Crystal record: Mg4SnS4Te (R3m)

This crystal was built from Cd4SnS4Te (R3m; itself made from Pb4SnS4Te by substitution) by replacing Cd by Mg.

How was it computed?
We optimised the atoms and lattice with plane-wave r2SCAN in our DFT code, keeping the symmetry. For comparison we relaxed it with the hybrid HSE06 (our DFT code) and PBEsol (our DFT code).

Computing times, on virtual CPUs of a shared AMD EPYC server
Method | k-points | One run
r2SCAN (our DFT code) | 8×8×8 | 2.7 min on 1 CPU
PBEsol (our DFT code) | 8×8×8 | 82 s on 1 CPU
revTPSS (VASP) | 8×8×8 | not given
TASK (VASP) | 8×8×8 | not given
HSE06 (our DFT code) | 8×8×8 | 71 s on 16 CPUs
One run is the wall time to compute the 10-atom cell from scratch, at fixed geometry with those k-points, plus any analysis of its bands, orbitals and charges, which differs between methods.

Spin-orbit coupling is left out of the properties listed below, though the crystal holds Te. The formation energy's elemental references include the S8 molecule.

Where are the atoms?
data_Mg4SnS4Te
_symmetry_space_group_name_H-M 'R3m'
_symmetry_Int_Tables_number 160
_cell_length_a 3.841
_cell_length_b 3.841
_cell_length_c 48.299
_cell_angle_alpha 90
_cell_angle_beta 90
_cell_angle_gamma 120
loop_
_atom_site_label
_atom_site_fract_x
_atom_site_fract_y
_atom_site_fract_z
S1 0 0 0.7065
S2 0 0 0.1008
S3 0 0 0.495
S4 0 0 0.8886
Mg1 0 0 0.0109
Mg2 0 0 0.4051
Mg3 0 0 0.7993
Mg4 0 0 0.1936
Sn1 0 0 0.5949
Te1 0 0 0.3053

What is known of its stability?
At 0 K, r2SCAN finds no imaginary vibration at the zone centre.

What does the calculation predict?
Property | r2SCAN | HSE06 | PBEsol
Band gap (eV) | 1.04 | 1.25 | 0.58
Formation energy (eV/atom) | −1.258 | −1.183 | −1.126
Volume per atom (Å³) | 20.58 | 20.45 | 20.19
Bulk modulus (GPa) | n/a | n/a | 67
Harmonic-mean electron mass (m_e) | n/a | n/a | 0.346
Harmonic-mean hole mass (m_e) | 0.51 | 0.46 | 0.39

In r2SCAN the gap is indirect; the valence edge is mainly Te p. TASK in the program VASP disagrees on the harmonic-mean electron mass, giving 1.227 m_e.